Relaxed structures: BaF2

In BaF2, every F atom was replaced by H or Cl. Each began in the structure of BaF2, and the atoms and the lattice relaxed within its symmetry.

BaF2 (Fm-3m), relaxed in rSCAN (GPAW):
{"group": "Fm-3m", "cell": {"a": 6.199}, "sites": [["Ba", "4a", 0, 0, 0], ["F", "8c", 0.25, 0.25, 0.25]]}

BaH2 (Fm-3m), relaxed in LDA (VASP):
{"group": "Fm-3m", "cell": {"a": 6.183}, "sites": [["Ba", "4a", 0, 0, 0], ["H", "8c", 0.25, 0.25, 0.25]]}

BaCl2 (Fm-3m), relaxed in rSCAN (GPAW):
{"group": "Fm-3m", "cell": {"a": 7.348}, "sites": [["Ba", "4a", 0, 0, 0], ["Cl", "8c", 0.25, 0.25, 0.25]]}

BaCl2 (Fm-3m), relaxed in LDA (SIESTA):
{"group": "Fm-3m", "cell": {"a": 7.154}, "sites": [["Ba", "4a", 0, 0, 0], ["Cl", "8c", 0.25, 0.25, 0.25]]}
